Relaxed structures: KAsF6

Films of KAsF6 with (11-20) faces were cut to different thicknesses. Each has the bulk's composition, and bare surfaces. The in-plane lattice was held at the bulk's, and all atoms relaxed.

KAsF6 (R-3m), relaxed in HSE06 (our DFT code):
{"group": "R-3m", "cell": {"a": 7.529, "c": 7.356}, "sites": [["As", "3b", 0, 0, 0.5], ["F", "18h", 0.1078, 0.2157, 0.6379], ["K", "3a", 0, 0, 0]]}

KAsF6 (R-3m), relaxed in PBEsol (our DFT code):
{"group": "R-3m", "cell": {"a": 7.499, "c": 7.223}, "sites": [["As", "3b", 0, 0, 0.5], ["F", "18h", 0.1093, 0.2185, 0.6422], ["K", "3a", 0, 0, 0]]}

KAsF6 (R-3m), relaxed in r2SCAN (our DFT code):
{"group": "R-3m", "cell": {"a": 7.376, "c": 7.153}, "sites": [["As", "3b", 0, 0, 0.5], ["F", "18h", 0.1104, 0.2208, 0.6424], ["K", "3a", 0, 0, 0]]}

KAsF6 (R-3m), relaxed in r2SCAN+D3(BJ)-ATM (our DFT code):
{"group": "R-3m", "cell": {"a": 7.331, "c": 7.102}, "sites": [["As", "3b", 0, 0, 0.5], ["F", "18h", 0.111, 0.222, 0.6434], ["K", "3a", 0, 0, 0]]}

KAsF6 (R-3m), relaxed in WC (SIESTA):
{"group": "R-3m", "cell": {"a": 7.646, "c": 7.177}, "sites": [["As", "3b", 0, 0, 0.5], ["F", "18h", 0.1091, 0.2183, 0.6465], ["K", "3a", 0, 0, 0]]}

The (11-20) surface of KAsF6 (R-3m), 3.7 Å film, relaxed in HSE06 (our DFT code):
8
Lattice="4.9923 0.0306 0 -1.4158 6.4008 0 0 0 15.4584" pbc="T T F"
F 3.4 0.854 6.514
F 0.176 5.577 6.514
As 2.496 0.015 7.729
F 1.342 1.325 7.729
K -0.708 3.2 7.729
F 2.235 5.107 7.729
F 3.4 0.854 8.944
F 0.176 5.577 8.944

The (11-20) surface of KAsF6 (R-3m), 3.7 Å film, relaxed in PBEsol (our DFT code):
8
Lattice="4.9542 0 0 -1.4437 6.3128 0 0 0 15.4584" pbc="T T F"
F 3.449 0.779 6.502
F 0.062 5.534 6.502
As 2.477 0 7.729
F 1.412 1.409 7.729
K -0.722 3.156 7.729
F 2.099 4.904 7.729
F 3.449 0.779 8.956
F 0.062 5.534 8.956

The (11-20) surface of KAsF6 (R-3m), 3.7 Å film, relaxed in r2SCAN (our DFT code):
8
Lattice="4.8807 0.0139 0 -1.4046 6.2371 0 0 0 15.4584" pbc="T T F"
F 3.455 0.712 6.512
F 0.021 5.539 6.512
As 2.44 0.007 7.729
F 1.477 1.477 7.729
K -0.702 3.119 7.729
F 1.999 4.774 7.729
F 3.455 0.712 8.947
F 0.021 5.539 8.947

The (11-20) surface of KAsF6 (R-3m), 3.7 Å film, relaxed in r2SCAN+D3(BJ)-ATM (our DFT code):
8
Lattice="4.8496 0.0118 0 -1.3981 6.1948 0 0 0 15.4584" pbc="T T F"
F 3.454 0.69 6.512
F -0.002 5.517 6.512
As 2.425 0.006 7.729
F 1.493 1.497 7.729
K -0.699 3.097 7.729
F 1.959 4.709 7.729
F 3.454 0.69 8.947
F -0.002 5.517 8.947

The (11-20) surface of KAsF6 (R-3m), 3.7 Å film, relaxed in WC (SIESTA):
8
Lattice="5.0212 -0.0551 0 -1.5335 6.327 0 0 0 15.4584" pbc="T T F"
F 3.571 0.672 6.478
F -0.083 5.6 6.478
As 2.511 -0.028 7.729
F 1.569 1.514 7.729
K -0.767 3.163 7.729
F 1.918 4.757 7.729
F 3.571 0.672 8.981
F -0.083 5.6 8.981

The (11-20) surface of KAsF6 (R-3m), 7.5 Å film, relaxed in HSE06 (our DFT code):
16
Lattice="4.9923 0.0306 0 -1.4158 6.4008 0 0 0 19.2081" pbc="T T F"
F 3.538 0.696 6.433
F 0.038 5.735 6.433
As 2.496 0.015 7.616
F 1.589 1.501 7.644
F 1.987 4.931 7.644
K -0.708 3.2 7.959
F 3.534 0.663 8.867
F 0.043 5.768 8.867
F 0.751 2.568 10.341
F 2.826 3.864 10.341
K 0 0 11.249
F 2.695 1.73 11.565
As 1.788 3.216 11.592
F 0.881 4.701 11.565
F 0.746 2.535 12.775
F 2.83 3.897 12.775

The (11-20) surface of KAsF6 (R-3m), 7.5 Å film, relaxed in PBEsol (our DFT code):
16
Lattice="4.9542 0 0 -1.4437 6.3128 0 0 0 19.2081" pbc="T T F"
F 3.547 0.662 6.437
F -0.037 5.651 6.437
As 2.477 0 7.631
F 1.602 1.526 7.658
F 1.908 4.786 7.658
K -0.722 3.156 7.96
F 3.541 0.629 8.895
F -0.031 5.684 8.895
F 0.691 2.528 10.314
F 2.819 3.785 10.314
K 0 0 11.248
F 2.63 1.63 11.55
F 0.881 4.683 11.55
As 1.755 3.156 11.577
F 0.685 2.495 12.771
F 2.825 3.818 12.771

The (11-20) surface of KAsF6 (R-3m), 7.5 Å film, relaxed in r2SCAN (our DFT code):
16
Lattice="4.8807 0.0139 0 -1.4046 6.2371 0 0 0 19.2081" pbc="T T F"
F 3.511 0.649 6.483
F -0.035 5.602 6.483
As 2.44 0.007 7.671
F 1.59 1.534 7.693
F 1.886 4.717 7.693
K -0.702 3.119 7.938
F 3.505 0.617 8.923
F -0.029 5.634 8.923
F 0.674 2.515 10.285
F 2.802 3.736 10.285
K 0 0 11.271
F 2.588 1.598 11.515
As 1.738 3.125 11.537
F 0.888 4.653 11.515
F 0.667 2.484 12.725
F 2.809 3.767 12.725

The (11-20) surface of KAsF6 (R-3m), 7.5 Å film, relaxed in r2SCAN+D3(BJ)-ATM (our DFT code):
16
Lattice="4.8496 0.0118 0 -1.3981 6.1948 0 0 0 19.2081" pbc="T T F"
F 3.499 0.641 6.492
F -0.048 5.566 6.492
As 2.425 0.006 7.68
F 1.584 1.538 7.701
F 1.867 4.669 7.701
K -0.699 3.097 7.932
F 3.492 0.609 8.932
F -0.04 5.597 8.932
F 0.659 2.5 10.276
F 2.793 3.707 10.276
K 0 0 11.276
F 2.566 1.571 11.507
As 1.726 3.103 11.528
F 0.885 4.636 11.507
F 0.651 2.468 12.716
F 2.8 3.738 12.716

The (11-20) surface of KAsF6 (R-3m), 7.5 Å film, relaxed in WC (SIESTA):
16
Lattice="5.0212 -0.0551 0 -1.5335 6.327 0 0 0 19.2081" pbc="T T F"
F 3.622 0.615 6.384
F -0.135 5.657 6.384
As 2.511 -0.028 7.604
F 1.673 1.56 7.63
F 1.815 4.712 7.63
K -0.767 3.163 7.905
F 3.615 0.584 8.89
F -0.127 5.688 8.89
F 0.64 2.524 10.318
F 2.848 3.748 10.318
K 0 0 11.303
F 2.582 1.548 11.578
As 1.744 3.136 11.604
F 0.906 4.724 11.578
F 0.632 2.494 12.824
F 2.856 3.778 12.824

The (11-20) surface of KAsF6 (R-3m), 11.2 Å film, relaxed in HSE06 (our DFT code):
24
Lattice="4.9923 0.0306 0 -1.4158 6.4008 0 0 0 22.9577" pbc="T T F"
F 3.545 0.681 6.433
F 0.031 5.75 6.433
As 2.496 0.015 7.624
F 1.61 1.516 7.64
F 1.966 4.915 7.64
K -0.708 3.2 7.841
F 3.544 0.65 8.866
F 0.033 5.781 8.866
F 0.692 2.647 10.262
F 2.885 3.784 10.262
K 0 0 11.479
F 2.556 1.663 11.479
As 1.788 3.216 11.479
F 1.021 4.768 11.479
F 0.692 2.647 12.696
F 2.885 3.784 12.696
F 3.544 0.65 14.092
F 0.033 5.781 14.092
K -0.708 3.2 15.117
As 2.496 0.015 15.334
F 1.61 1.516 15.317
F 1.966 4.915 15.317
F 3.545 0.681 16.524
F 0.031 5.75 16.524

The (11-20) surface of KAsF6 (R-3m), 11.2 Å film, relaxed in PBEsol (our DFT code):
24
Lattice="4.9542 0 0 -1.4437 6.3128 0 0 0 22.9577" pbc="T T F"
F 3.545 0.66 6.44
F -0.035 5.652 6.44
As 2.477 0 7.642
F 1.604 1.529 7.658
F 1.907 4.784 7.658
K -0.722 3.156 7.855
F 3.543 0.629 8.898
F -0.033 5.684 8.898
F 0.646 2.582 10.25
F 2.865 3.731 10.25
K 0 0 11.479
F 2.526 1.585 11.479
As 1.755 3.156 11.479
F 0.985 4.727 11.479
F 0.646 2.582 12.707
F 2.865 3.731 12.707
F 3.543 0.629 14.06
F -0.033 5.684 14.06
K -0.722 3.156 15.103
As 2.477 0 15.316
F 1.604 1.529 15.3
F 1.907 4.784 15.3
F 3.545 0.66 16.517
F -0.035 5.652 16.517

The (11-20) surface of KAsF6 (R-3m), 11.2 Å film, relaxed in r2SCAN (our DFT code):
24
Lattice="4.8807 0.0139 0 -1.4046 6.2371 0 0 0 22.9577" pbc="T T F"
F 3.516 0.636 6.529
F -0.04 5.615 6.529
As 2.44 0.007 7.723
F 1.606 1.545 7.736
F 1.87 4.706 7.736
K -0.702 3.119 7.889
F 3.513 0.607 8.968
F -0.037 5.644 8.968
F 0.633 2.562 10.258
F 2.843 3.689 10.258
K 0 0 11.479
F 2.496 1.562 11.479
As 1.738 3.125 11.479
F 0.98 4.689 11.479
F 0.633 2.562 12.7
F 2.843 3.689 12.7
F 3.513 0.607 13.989
F -0.037 5.644 13.989
K -0.702 3.119 15.069
As 2.44 0.007 15.234
F 1.606 1.545 15.222
F 1.87 4.706 15.222
F 3.516 0.636 16.429
F -0.04 5.615 16.429

The (11-20) surface of KAsF6 (R-3m), 11.2 Å film, relaxed in r2SCAN+D3(BJ)-ATM (our DFT code):
24
Lattice="4.8496 0.0118 0 -1.3981 6.1948 0 0 0 22.9577" pbc="T T F"
F 3.503 0.629 6.548
F -0.052 5.577 6.548
As 2.425 0.006 7.743
F 1.6 1.548 7.755
F 1.852 4.658 7.755
K -0.699 3.097 7.899
F 3.5 0.599 8.988
F -0.049 5.607 8.988
F 0.622 2.54 10.259
F 2.829 3.667 10.259
K 0 0 11.479
F 2.484 1.54 11.479
As 1.726 3.103 11.479
F 0.968 4.666 11.479
F 0.622 2.54 12.699
F 2.829 3.667 12.699
F 3.5 0.599 13.97
F -0.049 5.607 13.97
K -0.699 3.097 15.058
As 2.425 0.006 15.215
F 1.6 1.548 15.203
F 1.852 4.658 15.203
F 3.503 0.629 16.41
F -0.052 5.577 16.41

The (11-20) surface of KAsF6 (R-3m), 11.2 Å film, relaxed in WC (SIESTA):
24
Lattice="5.0212 -0.0551 0 -1.5335 6.327 0 0 0 22.9577" pbc="T T F"
F 3.624 0.608 6.359
F -0.136 5.664 6.359
As 2.511 -0.028 7.586
F 1.681 1.567 7.602
F 1.807 4.705 7.602
K -0.767 3.163 7.784
F 3.619 0.579 8.865
F -0.131 5.693 8.865
F 0.607 2.555 10.228
F 2.881 3.717 10.228
K 0 0 11.479
F 2.513 1.525 11.479
As 1.744 3.136 11.479
F 0.975 4.747 11.479
F 0.607 2.555 12.73
F 2.881 3.717 12.73
F 3.619 0.579 14.093
F -0.131 5.693 14.093
K -0.767 3.163 15.173
As 2.511 -0.028 15.372
F 1.681 1.567 15.356
F 1.807 4.705 15.356
F 3.624 0.608 16.598
F -0.136 5.664 16.598

The (11-20) surface of KAsF6 (R-3m), 15.0 Å film, relaxed in HSE06 (our DFT code):
32
Lattice="4.9923 0.0306 0 -1.4158 6.4008 0 0 0 26.7074" pbc="T T F"
F 3.542 0.686 6.429
F 0.034 5.745 6.429
As 2.496 0.015 7.618
F 1.603 1.511 7.638
F 1.974 4.92 7.638
K -0.708 3.2 7.855
F 3.541 0.654 8.862
F 0.035 5.777 8.862
F 0.684 2.666 10.27
F 2.892 3.765 10.27
K 0 0 11.395
F 2.528 1.648 11.484
As 1.788 3.216 11.494
F 1.048 4.783 11.484
F 0.68 2.669 12.705
F 2.897 3.762 12.705
F 3.604 0.562 14.002
F -0.028 5.869 14.002
As 2.496 0.015 15.214
F 1.756 1.583 15.223
F 1.82 4.849 15.223
K -0.708 3.2 15.312
F 3.6 0.565 16.438
F -0.024 5.867 16.438
F 0.743 2.577 17.846
F 2.833 3.855 17.846
K 0 0 18.852
F 2.682 1.72 19.07
As 1.788 3.216 19.089
F 0.895 4.711 19.07
F 0.742 2.545 20.278
F 2.834 3.887 20.278

The (11-20) surface of KAsF6 (R-3m), 15.0 Å film, relaxed in PBEsol (our DFT code):
32
Lattice="4.9542 0 0 -1.4437 6.3128 0 0 0 26.7074" pbc="T T F"
F 3.544 0.663 6.443
F -0.033 5.65 6.443
As 2.477 0 7.643
F 1.6 1.526 7.662
F 1.91 4.786 7.662
K -0.722 3.156 7.876
F 3.542 0.63 8.9
F -0.032 5.682 8.9
F 0.641 2.596 10.264
F 2.869 3.717 10.264
K 0 0 11.405
F 2.505 1.574 11.49
As 1.755 3.156 11.499
F 1.006 4.739 11.49
F 0.636 2.598 12.722
F 2.874 3.715 12.722
F 3.596 0.558 13.986
F -0.085 5.755 13.986
As 2.477 0 15.208
F 1.727 1.583 15.217
F 1.783 4.73 15.217
K -0.722 3.156 15.302
F 3.591 0.56 16.444
F -0.081 5.752 16.444
F 0.69 2.526 17.808
F 2.82 3.787 17.808
K 0 0 18.832
F 2.632 1.63 19.046
F 0.878 4.683 19.046
As 1.755 3.156 19.065
F 0.689 2.494 20.265
F 2.822 3.819 20.265

The (11-20) surface of KAsF6 (R-3m), 15.0 Å film, relaxed in r2SCAN (our DFT code):
32
Lattice="4.8807 0.0139 0 -1.4046 6.2371 0 0 0 26.7074" pbc="T T F"
F 3.515 0.639 6.558
F -0.038 5.612 6.558
As 2.44 0.007 7.751
F 1.603 1.543 7.767
F 1.873 4.708 7.767
K -0.702 3.119 7.934
F 3.512 0.609 8.997
F -0.036 5.642 8.997
F 0.63 2.573 10.303
F 2.846 3.678 10.303
K 0 0 11.457
F 2.48 1.553 11.522
As 1.738 3.125 11.529
F 0.996 4.698 11.522
F 0.626 2.575 12.745
F 2.85 3.676 12.745
F 3.552 0.558 13.962
F -0.076 5.693 13.962
As 2.44 0.007 15.178
F 1.698 1.58 15.186
K -0.702 3.119 15.25
F 1.778 4.671 15.186
F 3.548 0.559 16.405
F -0.072 5.692 16.405
F 0.667 2.523 17.71
F 2.809 3.728 17.71
K 0 0 18.773
F 2.576 1.59 18.941
F 0.901 4.661 18.941
As 1.738 3.125 18.956
F 0.664 2.494 20.15
F 2.812 3.757 20.15

The (11-20) surface of KAsF6 (R-3m), 15.0 Å film, relaxed in r2SCAN+D3(BJ)-ATM (our DFT code):
32
Lattice="4.8496 0.0118 0 -1.3981 6.1948 0 0 0 26.7074" pbc="T T F"
F 3.502 0.631 6.583
F -0.051 5.576 6.583
As 2.425 0.006 7.777
F 1.598 1.547 7.791
F 1.854 4.66 7.791
K -0.699 3.097 7.95
F 3.499 0.601 9.022
F -0.048 5.606 9.022
F 0.62 2.55 10.311
F 2.832 3.657 10.311
K 0 0 11.473
F 2.469 1.532 11.53
As 1.726 3.103 11.537
F 0.982 4.674 11.53
F 0.615 2.552 12.753
F 2.837 3.655 12.753
F 3.536 0.558 13.955
F -0.084 5.649 13.955
As 2.425 0.006 15.171
F 1.681 1.577 15.177
K -0.699 3.097 15.234
F 1.77 4.63 15.177
F 3.531 0.56 16.396
F -0.08 5.647 16.396
F 0.652 2.508 17.685
F 2.8 3.698 17.685
K 0 0 18.757
F 2.553 1.563 18.916
As 1.726 3.103 18.93
F 0.899 4.644 18.916
F 0.648 2.478 20.125
F 2.803 3.728 20.125

The (11-20) surface of KAsF6 (R-3m), 15.0 Å film, relaxed in WC (SIESTA):
32
Lattice="5.0212 -0.0551 0 -1.5335 6.327 0 0 0 26.7074" pbc="T T F"
F 3.624 0.607 6.322
F -0.136 5.664 6.322
As 2.511 -0.028 7.547
F 1.682 1.566 7.565
F 1.806 4.705 7.565
K -0.767 3.163 7.763
F 3.619 0.578 8.827
F -0.131 5.694 8.827
F 0.604 2.566 10.2
F 2.884 3.706 10.2
K 0 0 11.375
F 2.499 1.517 11.447
F 0.989 4.754 11.447
As 1.744 3.136 11.457
F 0.6 2.567 12.702
F 2.887 3.705 12.702
F 3.654 0.541 14.005
F -0.166 5.73 14.005
As 2.511 -0.028 15.25
F 1.756 1.591 15.26
K -0.767 3.163 15.332
F 1.732 4.681 15.26
F 3.65 0.542 16.508
F -0.163 5.729 16.508
F 0.635 2.53 17.881
F 2.852 3.742 17.881
K 0 0 18.945
F 2.573 1.542 19.143
F 0.915 4.73 19.143
As 1.744 3.136 19.161
F 0.63 2.501 20.386
F 2.857 3.771 20.386
